Relaxed structures: MgSc3Pt2

In MgSc3Pt2, one Sc atom in 12 (site 1 of 3) was replaced by Ti, Zr or Hf. All runs used one cell of 24 atoms, in which the atoms and the lattice relaxed.

MgSc3Pt2 (Pmc21), relaxed in r2SCAN+SOC:
{"group": "Pmc2_1", "cell": {"a": 4.385, "b": 8.155, "c": 6.695}, "sites": [["Mg", "2b", 0.5, 0.4219, 0.9559], ["Pt", "2a", 0, 0.3503, 0.234], ["Pt", "2b", 0.5, 0.133, 0.7234], ["Sc", "2a", 0, 0.0761, 0.9997], ["Sc", "2a", 0, 0.3268, 0.6363], ["Sc", "2b", 0.5, 0.1828, 0.3292]]}

MgSc3Pt2 (Pmc21), relaxed in HSE06:
{"group": "Pmc2_1", "cell": {"a": 4.471, "b": 8.153, "c": 6.611}, "sites": [["Mg", "2b", 0.5, 0.4237, 0.9554], ["Pt", "2a", 0, 0.348, 0.2318], ["Pt", "2b", 0.5, 0.132, 0.724], ["Sc", "2a", 0, 0.0705, 0.001], ["Sc", "2a", 0, 0.3254, 0.6388], ["Sc", "2b", 0.5, 0.1828, 0.3275]]}

Ti substituting for Sc (site 1 of 3) in MgSc3Pt2 (Pmc21), 1 in 12, relaxed in r2SCAN:
24
Lattice="4.4838 0.0877 6.4371 -4.4838 0.0877 6.4371 0 -8.1613 -0.1208" pbc="T T T"
Sc 0 -7.5 -0.112
Sc 0 -2.574 0.846
Pt 0 -5.258 1.51
Sc 0 -0.516 3.21
Sc 0 -5.479 4.216
Pt -2.236 -6.974 4.686
Pt 2.236 -6.974 4.686
Pt 0 -2.793 4.674
Sc -2.231 -1.415 5.241
Sc 2.231 -1.415 5.241
Mg -2.364 -4.531 6.079
Mg 2.364 -4.531 6.079
Ti 0 -7.673 6.383
Sc 0 -2.654 7.34
Pt 0 -5.438 7.606
Pt -2.198 -0.946 7.828
Pt 2.198 -0.946 7.828
Sc -2.253 -6.557 8.475
Sc 2.253 -6.557 8.475
Mg -2.339 -3.341 9.328
Mg 2.339 -3.341 9.328
Sc 0 -0.43 9.593
Sc 0 -5.321 10.329
Pt 0 -2.708 11.047

Ti substituting for Sc (site 1 of 3) in MgSc3Pt2 (Pmc21), 1 in 12, relaxed in PBEsol:
24
Lattice="4.4823 0.1501 6.2545 -4.4823 0.1501 6.2545 0 -8.1516 -0.1966" pbc="T T T"
Sc 0 -7.517 -0.161
Sc 0 -2.538 0.738
Pt 0 -5.209 1.398
Mg -2.038 -3.437 2.784
Mg 2.038 -3.437 2.784
Sc 0 -0.51 3.111
Sc 0 -5.471 4.072
Pt -2.251 -6.909 4.537
Pt 2.251 -6.909 4.537
Pt 0 -2.796 4.645
Sc -2.227 -1.372 5.033
Sc 2.227 -1.372 5.033
Mg -2.365 -4.404 5.842
Mg 2.365 -4.404 5.842
Ti 0 -7.703 6.135
Pt 0 -5.403 7.212
Sc 0 -2.583 7.283
Pt -2.215 -0.848 7.598
Pt 2.215 -0.848 7.598
Sc -2.26 -6.453 8.155
Sc 2.26 -6.453 8.155
Sc 0 -0.235 9.343
Sc 0 -5.194 9.947
Pt 0 -2.588 10.58

Ti substituting for Sc (site 1 of 3) in MgSc3Pt2 (Pmc21), 1 in 12, relaxed in r2SCAN+SOC:
24
Lattice="4.4634 0.0891 6.4466 -4.4634 0.0891 6.4466 0 -8.1618 -0.1227" pbc="T T T"
Sc 0 -7.513 -0.109
Sc 0 -2.585 0.846
Pt 0 -5.264 1.495
Sc 0 -0.52 3.214
Sc 0 -5.471 4.196
Pt -2.216 -6.981 4.692
Pt 2.216 -6.981 4.692
Pt 0 -2.797 4.677
Sc -2.22 -1.419 5.251
Sc 2.22 -1.419 5.251
Mg -2.339 -4.54 6.088
Mg 2.339 -4.54 6.088
Ti 0 -7.64 6.388
Sc 0 -2.64 7.34
Pt 0 -5.418 7.643
Pt -2.191 -0.939 7.835
Pt 2.191 -0.939 7.835
Sc -2.243 -6.553 8.491
Sc 2.243 -6.553 8.491
Mg -2.315 -3.332 9.338
Mg 2.315 -3.332 9.338
Sc 0 -0.431 9.608
Sc 0 -5.326 10.361
Pt 0 -2.71 11.069

Ti substituting for Sc (site 1 of 3) in MgSc3Pt2 (Pmc21), 1 in 12, relaxed in HSE06:
24
Lattice="4.5364 0.1792 6.2799 -4.5364 0.1792 6.2799 0 -8.226 -0.2329" pbc="T T T"
Sc 0 -7.577 -0.199
Sc 0 -2.557 0.718
Pt 0 -5.259 1.358
Mg -2.012 -3.418 2.795
Mg 2.012 -3.418 2.795
Sc 0 -0.521 3.121
Sc 0 -5.537 4.037
Pt -2.279 -6.964 4.518
Pt 2.279 -6.964 4.518
Pt 0 -2.857 4.736
Sc -2.238 -1.367 5.075
Sc 2.238 -1.367 5.075
Mg -2.4 -4.43 5.828
Mg 2.4 -4.43 5.828
Ti 0 -7.772 6.124
Pt 0 -5.432 7.127
Sc 0 -2.56 7.377
Pt -2.234 -0.81 7.635
Pt 2.234 -0.81 7.635
Sc -2.284 -6.472 8.143
Sc 2.284 -6.472 8.143
Sc 0 -0.157 9.402
Sc 0 -5.169 9.927
Pt 0 -2.534 10.592

Zr substituting for Sc (site 1 of 3) in MgSc3Pt2 (Pmc21), 1 in 12, relaxed in r2SCAN:
24
Lattice="4.4333 0.0567 6.6442 -4.4333 0.0567 6.6442 0 -8.1544 -0.0728" pbc="T T T"
Sc 0 -7.541 -0.056
Sc 0 -2.63 0.888
Pt 0 -5.293 1.507
Sc 0 -0.583 3.303
Sc 0 -5.442 4.199
Pt -2.19 -7.014 4.814
Pt 2.19 -7.014 4.814
Pt 0 -2.814 4.83
Sc -2.219 -1.458 5.446
Sc 2.219 -1.458 5.446
Mg -2.231 -4.637 6.314
Mg 2.231 -4.637 6.314
Zr 0 -7.524 6.605
Sc 0 -2.619 7.512
Pt 0 -5.291 8.138
Pt -2.189 -0.981 8.07
Pt 2.189 -0.981 8.07
Sc -2.23 -6.591 8.82
Sc 2.23 -6.591 8.82
Mg -2.215 -3.355 9.63
Mg 2.215 -3.355 9.63
Sc 0 -0.531 9.928
Sc 0 -5.407 10.828
Pt 0 -2.773 11.49

Zr substituting for Sc (site 1 of 3) in MgSc3Pt2 (Pmc21), 1 in 12, relaxed in PBEsol:
24
Lattice="4.4087 0.0641 6.5495 -4.4087 0.0641 6.5495 0 -8.1154 -0.0812" pbc="T T T"
Sc 0 -7.528 -0.053
Sc 0 -2.604 0.881
Pt 0 -5.258 1.479
Sc 0 -0.548 3.259
Sc 0 -5.421 4.147
Pt 0 -2.8 4.745
Pt -2.181 -6.98 4.752
Pt 2.181 -6.98 4.752
Sc -2.207 -1.455 5.35
Sc 2.207 -1.455 5.35
Mg -2.22 -4.579 6.215
Mg 2.22 -4.579 6.215
Zr 0 -7.501 6.508
Sc 0 -2.587 7.405
Pt 0 -5.25 8.011
Pt -2.178 -0.958 7.951
Pt 2.178 -0.958 7.951
Sc -2.217 -6.542 8.682
Sc 2.217 -6.542 8.682
Mg -2.202 -3.359 9.481
Mg 2.202 -3.359 9.481
Sc 0 -0.496 9.79
Sc 0 -5.381 10.68
Pt 0 -2.758 11.315

Zr substituting for Sc (site 1 of 3) in MgSc3Pt2 (Pmc21), 1 in 12, relaxed in r2SCAN+SOC:
24
Lattice="4.4103 0.0565 6.6566 -4.4103 0.0565 6.6566 0 -8.1556 -0.0727" pbc="T T T"
Sc 0 -7.538 -0.054
Sc 0 -2.632 0.886
Pt 0 -5.288 1.513
Sc 0 -0.587 3.311
Sc 0 -5.44 4.203
Pt -2.178 -7.02 4.82
Pt 2.178 -7.02 4.82
Pt 0 -2.817 4.841
Sc -2.209 -1.461 5.459
Sc 2.209 -1.461 5.459
Mg -2.219 -4.647 6.328
Mg 2.219 -4.647 6.328
Zr 0 -7.518 6.62
Sc 0 -2.62 7.522
Pt -2.177 -0.978 8.082
Pt 2.177 -0.978 8.082
Pt 0 -5.287 8.154
Sc -2.22 -6.59 8.84
Sc 2.22 -6.59 8.84
Mg -2.204 -3.35 9.647
Mg 2.204 -3.35 9.647
Sc 0 -0.533 9.948
Sc 0 -5.409 10.845
Pt 0 -2.779 11.513

Zr substituting for Sc (site 1 of 3) in MgSc3Pt2 (Pmc21), 1 in 12, relaxed in HSE06:
24
Lattice="4.485 0.0876 6.5818 -4.485 0.0876 6.5818 0 -8.1602 -0.11" pbc="T T T"
Sc 0 -7.575 -0.076
Sc 0 -2.603 0.89
Pt 0 -5.301 1.46
Sc 0 -0.529 3.283
Sc 0 -5.438 4.149
Pt -2.215 -7.007 4.752
Pt 2.215 -7.007 4.752
Pt 0 -2.789 4.757
Sc -2.246 -1.44 5.371
Sc 2.246 -1.44 5.371
Mg -2.269 -4.598 6.224
Mg 2.269 -4.598 6.224
Zr 0 -7.54 6.526
Sc 0 -2.582 7.434
Pt 0 -5.285 8.011
Pt -2.209 -0.916 7.969
Pt 2.209 -0.916 7.969
Sc -2.256 -6.553 8.71
Sc 2.256 -6.553 8.71
Mg -2.24 -3.31 9.521
Mg 2.24 -3.31 9.521
Sc 0 -0.468 9.84
Sc 0 -5.373 10.693
Pt 0 -2.731 11.38

Hf substituting for Sc (site 1 of 3) in MgSc3Pt2 (Pmc21), 1 in 12, relaxed in r2SCAN:
24
Lattice="4.4492 0.0894 6.6 -4.4492 0.0894 6.6 0 -8.1512 -0.1146" pbc="T T T"
Sc 0 -7.543 -0.078
Sc 0 -2.611 0.88
Pt 0 -5.287 1.477
Sc 0 -0.539 3.28
Sc 0 -5.419 4.168
Pt -2.183 -6.982 4.786
Pt 2.183 -6.982 4.786
Pt 0 -2.783 4.762
Sc -2.228 -1.433 5.377
Sc 2.228 -1.433 5.377
Mg -2.256 -4.59 6.25
Mg 2.256 -4.59 6.25
Hf 0 -7.526 6.541
Sc 0 -2.589 7.44
Pt 0 -5.287 8.022
Pt -2.179 -0.918 7.984
Pt 2.179 -0.918 7.984
Sc -2.238 -6.546 8.741
Sc 2.238 -6.546 8.741
Mg -2.224 -3.306 9.546
Mg 2.224 -3.306 9.546
Sc 0 -0.49 9.839
Sc 0 -5.356 10.719
Pt 0 -2.73 11.398

Hf substituting for Sc (site 1 of 3) in MgSc3Pt2 (Pmc21), 1 in 12, relaxed in PBEsol:
24
Lattice="4.4233 0.0964 6.5082 -4.4233 0.0964 6.5082 0 -8.1148 -0.1221" pbc="T T T"
Sc 0 -7.53 -0.075
Sc 0 -2.585 0.876
Pt 0 -5.252 1.451
Sc 0 -0.506 3.239
Sc 0 -5.398 4.119
Pt -2.174 -6.951 4.726
Pt 2.174 -6.951 4.726
Pt 0 -2.769 4.678
Sc -2.216 -1.431 5.283
Sc 2.216 -1.431 5.283
Mg -2.247 -4.534 6.153
Mg 2.247 -4.534 6.153
Hf 0 -7.506 6.448
Sc 0 -2.56 7.336
Pt 0 -5.247 7.897
Pt -2.167 -0.895 7.869
Pt 2.167 -0.895 7.869
Sc -2.224 -6.499 8.607
Sc 2.224 -6.499 8.607
Mg -2.208 -3.313 9.402
Mg 2.208 -3.313 9.402
Sc 0 -0.459 9.71
Sc 0 -5.334 10.574
Pt 0 -2.72 11.232

Hf substituting for Sc (site 1 of 3) in MgSc3Pt2 (Pmc21), 1 in 12, relaxed in r2SCAN+SOC:
24
Lattice="4.4248 0.0844 6.6127 -4.4248 0.0844 6.6127 0 -8.1532 -0.1086" pbc="T T T"
Sc 0 -7.541 -0.073
Sc 0 -2.617 0.88
Pt 0 -5.284 1.483
Sc 0 -0.55 3.289
Sc 0 -5.423 4.173
Pt -2.171 -6.994 4.794
Pt 2.171 -6.994 4.794
Pt 0 -2.793 4.778
Sc -2.216 -1.44 5.396
Sc 2.216 -1.44 5.396
Mg -2.24 -4.605 6.266
Mg 2.24 -4.605 6.266
Hf 0 -7.522 6.561
Sc 0 -2.593 7.455
Pt 0 -5.285 8.045
Pt -2.167 -0.923 8.001
Pt 2.167 -0.923 8.001
Sc -2.226 -6.551 8.762
Sc 2.226 -6.551 8.762
Mg -2.211 -3.308 9.566
Mg 2.211 -3.308 9.566
Sc 0 -0.496 9.863
Sc 0 -5.366 10.742
Pt 0 -2.743 11.424

Hf substituting for Sc (site 1 of 3) in MgSc3Pt2 (Pmc21), 1 in 12, relaxed in HSE06:
24
Lattice="4.4972 0.1092 6.5416 -4.4972 0.1092 6.5416 0 -8.1654 -0.1379" pbc="T T T"
Sc 0 -7.584 -0.093
Sc 0 -2.593 0.888
Pt 0 -5.304 1.433
Sc 0 -0.498 3.264
Sc 0 -5.429 4.119
Pt -2.21 -6.989 4.728
Pt 2.21 -6.989 4.728
Pt 0 -2.769 4.709
Sc -2.252 -1.422 5.32
Sc 2.252 -1.422 5.32
Mg -2.29 -4.565 6.17
Mg 2.29 -4.565 6.17
Hf 0 -7.558 6.466
Sc 0 -2.565 7.383
Pt 0 -5.289 7.908
Pt -2.203 -0.88 7.908
Pt 2.203 -0.88 7.908
Sc -2.26 -6.531 8.635
Sc 2.26 -6.531 8.635
Mg -2.249 -3.284 9.453
Mg 2.249 -3.284 9.453
Sc 0 -0.442 9.764
Sc 0 -5.341 10.596
Pt 0 -2.703 11.3
